Relaxed structures: BiVC2

Sheets with different numbers of (0001) layers were taken from layered BiVC2, stacked as in the bulk. Indices refer to the conventional cell of the ordered crystal (P3m1). Each sheet stands free in vacuum, and its atoms and in-plane lattice relaxed.

A sheet of BiVC2 (P3m1), 1 layer, relaxed in PBE+D3(BJ) (GPAW):
8
Lattice="3.4637 0 0 -1.7318 2.9996 0 0 0 21.5725" pbc="T T F"
Bi 0 2 6.483
C 1.732 1 7.6
Bi 1.732 1 9.929
C 0 2 10.946
C 0 0 12.99
V 0 2 12.999
V 0 0 14.946
C 0 2 15.109

A sheet of BiVC2 (P3m1), 2 layers, relaxed in PBE+D3(BJ) (GPAW):
16
Lattice="3.4641 0 0 -1.732 3 0 0 0 33.493" pbc="T T F"
Bi 0 2 6.529
C 1.732 1 7.645
Bi 1.732 1 9.972
C 0 2 10.985
C 0 0 13.028
V 0 2 13.039
V 0 0 14.986
C 0 2 15.143
Bi 0 2 18.363
C 1.732 1 19.496
Bi 1.732 1 21.802
C 0 2 22.826
C 0 0 24.867
V 0 2 24.877
V 0 0 26.824
C 0 2 26.985
